Relaxed structures: PtSeTe

In PtSeTe, every Pt atom was replaced by Ti or Sn. Each began in the structure of PtSeTe, and the atoms and the lattice relaxed within its symmetry.

TiSeTe (P3m1), relaxed in PBE+D3(BJ) (VASP):
{"group": "P3m1", "cell": {"a": 3.575, "c": 6.226}, "sites": [["Se", "1a", 0, 0, 0.7451], ["Te", "1c", "2/3", "1/3", 0.276], ["Ti", "1b", "1/3", "2/3", 0.9789]]}

SnSeTe (P3m1), relaxed in PBE+D3(BJ) (VASP):
{"group": "P3m1", "cell": {"a": 4.116, "c": 5.548}, "sites": [["Se", "1a", 0, 0, 0.7035], ["Sn", "1b", "1/3", "2/3", 0.9878], ["Te", "1c", "2/3", "1/3", 0.3087]]}
